Relaxed structures: MgAs2O6

In MgAs2O6, every As atom was replaced by P, Sb or Bi. Each began in the structure of MgAs2O6, and the atoms and the lattice relaxed within its symmetry.

MgAs2O6 (C2/m), relaxed in optB88-vdW (VASP):
{"group": "C2/m", "cell": {"a": 9.646, "b": 3.726, "c": 6.377, "beta": 102.16}, "sites": [["As", "4i", 0.2287, 0, 0.6828], ["Mg", "2a", 0, 0, 0], ["O", "4i", 0.0643, 0, 0.7243], ["O", "4i", 0.1292, 0.5, 0.1091], ["O", "4i", 0.2444, 0.5, 0.6007]]}

MgAs2O6 (C2/m), relaxed in r2SCAN+D3(BJ) (our DFT code):
{"group": "C2/m", "cell": {"a": 9.594, "b": 3.679, "c": 6.279, "beta": 101.89}, "sites": [["As", "4i", 0.2306, 0, 0.6815], ["Mg", "2a", 0, 0, 0], ["O", "4i", 0.0694, 0, 0.7258], ["O", "4i", 0.1285, 0.5, 0.1148], ["O", "4i", 0.2452, 0.5, 0.6006]]}

MgAs2O6 (C2/m), relaxed in rMS-RPBEl (VASP):
{"group": "C2/m", "cell": {"a": 10.129, "b": 3.779, "c": 6.395, "beta": 100.61}, "sites": [["As", "4i", 0.2397, 0, 0.684], ["Mg", "2a", 0, 0, 0], ["O", "4i", 0.0869, 0, 0.7419], ["O", "4i", 0.1194, 0.5, 0.1277], ["O", "4i", 0.2477, 0, 0.3973]]}

MgAs2O6 (C2/m), relaxed in HISS+SOC (our DFT code):
{"group": "C2/m", "cell": {"a": 9.84, "b": 3.67, "c": 6.254, "beta": 101.01}, "sites": [["As", "4i", 0.2372, 0, 0.6815], ["Mg", "2a", 0, 0, 0], ["O", "4i", 0.0843, 0, 0.7382], ["O", "4i", 0.1231, 0.5, 0.128], ["O", "4i", 0.2486, 0.5, 0.6005]]}

MgP2O6 (C2/m), unstable to distortion according to a learned potential, relaxed in r2SCAN (our DFT code):
{"group": "C2/m", "cell": {"a": 9.952, "b": 3.552, "c": 5.906, "beta": 100.01}, "sites": [["Mg", "2a", 0, 0, 0], ["O", "4i", 0.1052, 0.5, 0.1705], ["O", "4i", 0.1289, 0, 0.7804], ["O", "4i", 0.2429, 0, 0.3997], ["P", "4i", 0.2446, 0.5, 0.3176]]}

MgP2O6 (C2/m), unstable to distortion according to a learned potential, relaxed in PBEsol (our DFT code):
{"group": "C2/m", "cell": {"a": 9.985, "b": 3.549, "c": 5.932, "beta": 100.06}, "sites": [["Mg", "2a", 0, 0, 0], ["O", "4i", 0.1043, 0.5, 0.17], ["O", "4i", 0.129, 0, 0.7814], ["O", "4i", 0.2425, 0, 0.3992], ["P", "4i", 0.2444, 0.5, 0.3169]]}

MgP2O6 (C2/m), unstable to distortion according to a learned potential, relaxed in optB88-vdW (VASP):
{"group": "C2/m", "cell": {"a": 9.587, "b": 3.576, "c": 5.995, "beta": 101.39}, "sites": [["Mg", "2a", 0, 0, 0], ["O", "4i", 0.0979, 0, 0.7386], ["O", "4i", 0.1233, 0.5, 0.1438], ["O", "4i", 0.2499, 0, 0.4021], ["P", "4i", 0.2406, 0, 0.6774]]}

MgP2O6 (C2/m), unstable to distortion according to a learned potential, relaxed in r2SCAN+D3(BJ) (our DFT code):
{"group": "C2/m", "cell": {"a": 9.553, "b": 3.532, "c": 5.957, "beta": 101.3}, "sites": [["Mg", "2a", 0, 0, 0], ["O", "4i", 0.0998, 0, 0.7401], ["O", "4i", 0.1226, 0.5, 0.1462], ["O", "4i", 0.2498, 0, 0.4019], ["P", "4i", 0.2415, 0, 0.6768]]}

MgP2O6 (C2/m), unstable to distortion according to a learned potential, relaxed in rMS-RPBEl (VASP):
{"group": "C2/m", "cell": {"a": 10.084, "b": 3.602, "c": 5.98, "beta": 99.57}, "sites": [["Mg", "2a", 0, 0, 0], ["O", "4i", 0.1059, 0.5, 0.174], ["O", "4i", 0.1306, 0, 0.7813], ["O", "4i", 0.2428, 0, 0.401], ["P", "4i", 0.2443, 0.5, 0.3185]]}

MgP2O6 (C2/m), unstable to distortion according to a learned potential, relaxed in HSE06 (our DFT code):
{"group": "C2/m", "cell": {"a": 9.966, "b": 3.537, "c": 5.913, "beta": 99.69}, "sites": [["Mg", "2a", 0, 0, 0], ["O", "4i", 0.1058, 0.5, 0.1727], ["O", "4i", 0.1297, 0, 0.7808], ["O", "4i", 0.2431, 0, 0.4002], ["P", "4i", 0.2444, 0.5, 0.3186]]}

MgP2O6 (C2/m), unstable to distortion according to a learned potential, relaxed in HISS+SOC (our DFT code):
{"group": "C2/m", "cell": {"a": 9.952, "b": 3.505, "c": 5.882, "beta": 99.7}, "sites": [["Mg", "2a", 0, 0, 0], ["O", "4i", 0.1058, 0.5, 0.1737], ["O", "4i", 0.1309, 0, 0.7819], ["O", "4i", 0.2432, 0, 0.4002], ["P", "4i", 0.2441, 0.5, 0.3185]]}

MgP2O6 (C2/m), unstable to distortion according to a learned potential, relaxed in LDA (CP2K):
{"group": "C2/m", "cell": {"a": 9.508, "b": 3.513, "c": 5.967, "beta": 101.76}, "sites": [["Mg", "2a", 0, 0, 0], ["O", "4i", 0.0967, 0, 0.736], ["O", "4i", 0.1234, 0.5, 0.1425], ["O", "4i", 0.249, 0, 0.4017], ["P", "4i", 0.24, 0, 0.6772]]}

MgSb2O6 (C2/m), relaxed in optB88-vdW (VASP):
{"group": "C2/m", "cell": {"a": 10.043, "b": 3.854, "c": 6.635, "beta": 117.96}, "sites": [["Mg", "2a", 0, 0, 0], ["O", "4i", 0.0031, 0, 0.6934], ["O", "4i", 0.145, 0.5, 0.0818], ["O", "4i", 0.2023, 0.5, 0.5687], ["Sb", "4i", 0.178, 0, 0.6326]]}

MgSb2O6 (C2/m), relaxed in r2SCAN+D3(BJ) (our DFT code):
{"group": "C2/m", "cell": {"a": 9.899, "b": 3.804, "c": 6.578, "beta": 117.82}, "sites": [["Mg", "2a", 0, 0, 0], ["O", "4i", 0.0034, 0, 0.6923], ["O", "4i", 0.147, 0.5, 0.0862], ["O", "4i", 0.2009, 0.5, 0.5676], ["Sb", "4i", 0.1775, 0, 0.6306]]}

MgSb2O6 (C2/m), relaxed in rMS-RPBEl (VASP):
{"group": "C2/m", "cell": {"a": 10.058, "b": 3.882, "c": 6.784, "beta": 118.48}, "sites": [["Mg", "2a", 0, 0, 0], ["O", "4i", 0.0063, 0, 0.6918], ["O", "4i", 0.1468, 0.5, 0.0945], ["O", "4i", 0.2026, 0.5, 0.5669], ["Sb", "4i", 0.1772, 0, 0.6231]]}

MgSb2O6 (C2/m), relaxed in HSE06 (our DFT code):
{"group": "C2/m", "cell": {"a": 9.921, "b": 3.811, "c": 6.651, "beta": 118.06}, "sites": [["Mg", "2a", 0, 0, 0], ["O", "4i", 0.0052, 0, 0.6912], ["O", "4i", 0.148, 0.5, 0.0937], ["O", "4i", 0.2011, 0.5, 0.5663], ["Sb", "4i", 0.177, 0, 0.6261]]}

MgSb2O6 (C2/m), relaxed in HISS+SOC (our DFT code):
{"group": "C2/m", "cell": {"a": 9.848, "b": 3.776, "c": 6.606, "beta": 117.77}, "sites": [["Mg", "2a", 0, 0, 0], ["O", "4i", 0.0046, 0, 0.6899], ["O", "4i", 0.1492, 0.5, 0.095], ["O", "4i", 0.2002, 0.5, 0.5657], ["Sb", "4i", 0.1767, 0, 0.6263]]}

MgSb2O6 (C2/m), relaxed in LDA (CP2K):
{"group": "C2/m", "cell": {"a": 9.954, "b": 3.831, "c": 6.591, "beta": 118.04}, "sites": [["Mg", "2a", 0, 0, 0], ["O", "4i", 0.0029, 0, 0.6928], ["O", "4i", 0.144, 0.5, 0.0786], ["O", "4i", 0.2048, 0.5, 0.5703], ["Sb", "4i", 0.179, 0, 0.6356]]}

MgBi2O6 (C2/m), unstable to distortion according to a learned potential, relaxed in optB88-vdW (VASP):
{"group": "C2/m", "cell": {"a": 10.62, "b": 4.03, "c": 6.688, "beta": 118.27}, "sites": [["Bi", "4i", 0.1803, 0, 0.6489], ["Mg", "2a", 0, 0, 0], ["O", "4i", 0.0014, 0, 0.3017], ["O", "4i", 0.1335, 0.5, 0.0555], ["O", "4i", 0.2127, 0.5, 0.5842]]}

MgBi2O6 (C2/m), unstable to distortion according to a learned potential, relaxed in r2SCAN+D3(BJ) (our DFT code):
{"group": "C2/m", "cell": {"a": 10.449, "b": 3.974, "c": 6.614, "beta": 118.13}, "sites": [["Bi", "4i", 0.1797, 0, 0.6463], ["Mg", "2a", 0, 0, 0], ["O", "4i", 0.0015, 0, 0.3034], ["O", "4i", 0.137, 0.5, 0.0599], ["O", "4i", 0.2089, 0.5, 0.5797]]}

MgBi2O6 (C2/m), unstable to distortion according to a learned potential, relaxed in rMS-RPBEl (VASP):
{"group": "C2/m", "cell": {"a": 10.67, "b": 4.1, "c": 6.838, "beta": 119.38}, "sites": [["Bi", "4i", 0.1798, 0, 0.6353], ["Mg", "2a", 0, 0, 0], ["O", "4i", 0.0043, 0, 0.6995], ["O", "4i", 0.1345, 0.5, 0.0713], ["O", "4i", 0.2131, 0.5, 0.5843]]}

MgBi2O6 (C2/m), unstable to distortion according to a learned potential, relaxed in HSE06 (our DFT code):
{"group": "C2/m", "cell": {"a": 10.45, "b": 3.994, "c": 6.673, "beta": 118.54}, "sites": [["Bi", "4i", 0.1789, 0, 0.638], ["Mg", "2a", 0, 0, 0], ["O", "4i", 0.0015, 0, 0.6964], ["O", "4i", 0.1393, 0.5, 0.0711], ["O", "4i", 0.2077, 0.5, 0.5777]]}

MgBi2O6 (C2/m), unstable to distortion according to a learned potential, relaxed in HISS+SOC (our DFT code):
{"group": "C2/m", "cell": {"a": 10.346, "b": 3.94, "c": 6.619, "beta": 118.12}, "sites": [["Bi", "4i", 0.1784, 0, 0.6398], ["Mg", "2a", 0, 0, 0], ["O", "4i", 0.0004, 0, 0.6944], ["O", "4i", 0.1413, 0.5, 0.0721], ["O", "4i", 0.2051, 0.5, 0.5751]]}

MgBi2O6 (C2/m), unstable to distortion according to a learned potential, relaxed in LDA (CP2K):
{"group": "C2/m", "cell": {"a": 10.475, "b": 3.976, "c": 6.643, "beta": 118.41}, "sites": [["Bi", "4i", 0.1809, 0, 0.6503], ["Mg", "2a", 0, 0, 0], ["O", "4i", 0.0007, 0, 0.3029], ["O", "4i", 0.1331, 0.5, 0.0539], ["O", "4i", 0.2171, 0.5, 0.5873]]}

MgP2O6 (C2/m), held on the lattice of MgAs2O6, relaxed in r2SCAN (our DFT code):
{"group": "C2/m", "cell": {"a": 9.725, "b": 3.698, "c": 6.292, "beta": 101.51}, "sites": [["Mg", "2a", 0, 0, 0], ["O", "4i", 0.1115, 0.5, 0.17], ["O", "4i", 0.1182, 0, 0.7579], ["O", "4i", 0.2454, 0, 0.4089], ["P", "4i", 0.2495, 0, 0.6717]]}

MgP2O6 (C2/m), held on the lattice of MgAs2O6, relaxed in PBEsol (our DFT code):
{"group": "C2/m", "cell": {"a": 9.77, "b": 3.714, "c": 6.309, "beta": 101.55}, "sites": [["Mg", "2a", 0, 0, 0], ["O", "4i", 0.1099, 0.5, 0.1702], ["O", "4i", 0.1193, 0, 0.7599], ["O", "4i", 0.2448, 0, 0.4083], ["P", "4i", 0.2498, 0.5, 0.3278]]}

MgP2O6 (C2/m), held on the lattice of MgAs2O6, relaxed in optB88-vdW (VASP):
{"group": "C2/m", "cell": {"a": 9.648, "b": 3.726, "c": 6.377, "beta": 102.15}, "sites": [["Mg", "2a", 0, 0, 0], ["O", "4i", 0.1119, 0, 0.7514], ["O", "4i", 0.1132, 0.5, 0.1651], ["O", "4i", 0.2464, 0, 0.4099], ["P", "4i", 0.2467, 0, 0.6712]]}

MgP2O6 (C2/m), held on the lattice of MgAs2O6, relaxed in r2SCAN+D3(BJ) (our DFT code):
{"group": "C2/m", "cell": {"a": 9.597, "b": 3.679, "c": 6.279, "beta": 101.87}, "sites": [["Mg", "2a", 0, 0, 0], ["O", "4i", 0.1129, 0, 0.7523], ["O", "4i", 0.1131, 0.5, 0.1658], ["O", "4i", 0.2465, 0, 0.4086], ["P", "4i", 0.2474, 0, 0.6711]]}

MgP2O6 (C2/m), held on the lattice of MgAs2O6, relaxed in rMS-RPBEl (VASP):
{"group": "C2/m", "cell": {"a": 10.127, "b": 3.779, "c": 6.395, "beta": 100.61}, "sites": [["Mg", "2a", 0, 0, 0], ["O", "4i", 0.1116, 0.5, 0.1792], ["O", "4i", 0.1277, 0, 0.7656], ["O", "4i", 0.2441, 0, 0.4108], ["P", "4i", 0.2477, 0.5, 0.3285]]}

MgP2O6 (C2/m), held on the lattice of MgAs2O6, relaxed in HSE06 (our DFT code):
{"group": "C2/m", "cell": {"a": 9.895, "b": 3.703, "c": 6.284, "beta": 100.87}, "sites": [["Mg", "2a", 0, 0, 0], ["O", "4i", 0.111, 0.5, 0.1758], ["O", "4i", 0.1244, 0, 0.7638], ["O", "4i", 0.2448, 0, 0.4092], ["P", "4i", 0.2484, 0.5, 0.3285]]}

MgP2O6 (C2/m), held on the lattice of MgAs2O6, relaxed in HISS+SOC (our DFT code):
{"group": "C2/m", "cell": {"a": 9.847, "b": 3.67, "c": 6.253, "beta": 100.98}, "sites": [["Mg", "2a", 0, 0, 0], ["O", "4i", 0.1113, 0.5, 0.1759], ["O", "4i", 0.1245, 0, 0.7631], ["O", "4i", 0.2451, 0, 0.4092], ["P", "4i", 0.2485, 0.5, 0.3288]]}

MgP2O6 (C2/m), held on the lattice of MgAs2O6, relaxed in LDA (CP2K):
{"group": "C2/m", "cell": {"a": 9.496, "b": 3.692, "c": 6.268, "beta": 102.27}, "sites": [["Mg", "2a", 0, 0, 0], ["O", "4i", 0.109, 0, 0.748], ["O", "4i", 0.1132, 0.5, 0.1624], ["O", "4i", 0.246, 0, 0.4082], ["P", "4i", 0.2459, 0, 0.6708]]}
